Tetragonal Y2CdZnAs2O2 from first principles

This crystal was modelled from Y2CuZnAs2O2 (P-4m2) by replacing Cu by Cd.

How was it computed?
r2SCAN: meta-GGA DFT (our DFT code), gave the structure
HSE06: hybrid DFT (our DFT code), at the r2SCAN geometry
PBEsol: plane-wave DFT (our DFT code), relaxed for itself

Computing times, on virtual CPUs of a shared AMD EPYC server
Method | k-points | One run
r2SCAN (our DFT code) | 10×10×4 | 96 s on 1 CPU
r2SCAN (VASP) | 10×10×4 | not given
PBEsol (our DFT code) | 10×10×4 | 61 s on 1 CPU
MS-B86bl (VASP) | 10×10×4 | not given
r2SCAN (our DFT code, second run) | 10×10×4 | 2.3 min on 2 CPUs
HSE06 (our DFT code) | 10×10×4 | 87 s on 8 CPUs
One run is the wall time to compute the 8-atom cell from scratch, at fixed geometry with those k-points, plus any analysis of its bands, orbitals and charges, which differs between methods.

Where are the atoms?
The crystal is tetragonal (P-4m2). Its primitive cell in JSON:
{"lattice_angstrom": [[4.0088, 0.0, 0.0], [0.0, 4.0088, 0.0], [0.0, 0.0, 9.0247]], "species": ["O", "O", "Cd", "Zn", "As", "As", "Y", "Y"], "fractional": [[0.5, 0.5, 0.5], [0.0, 0.0, 0.5], [0.0, 0.0, 0.0], [0.5, 0.5, 0.0], [0.0, 0.5, 0.8074], [0.5, 0.0, 0.1926], [0.0, 0.5, 0.3836], [0.5, 0.0, 0.6164]]}

Y has 4 O at 2.26 Å.

What is known of its stability?
At 0 K, the machine-learned potential MACE-MPA-0 finds a vibration that is very soft or unstable.

What does the calculation predict?
Property | r2SCAN | HSE06 | PBEsol
Band gap (eV) | 1.46 | 1.81 | 1.12
Formation energy (eV/atom) | −1.973 | n/a | −1.800
Volume per atom (Å³) | 18.13 | n/a | 17.57
Harmonic-mean electron mass (m_e) | 1.219 | n/a | n/a
Harmonic-mean hole mass (m_e) | 0.39 | 0.36 | n/a

In r2SCAN the gap is indirect; the valence edge is mainly As p; the conduction edge is mainly Zn s and Y d.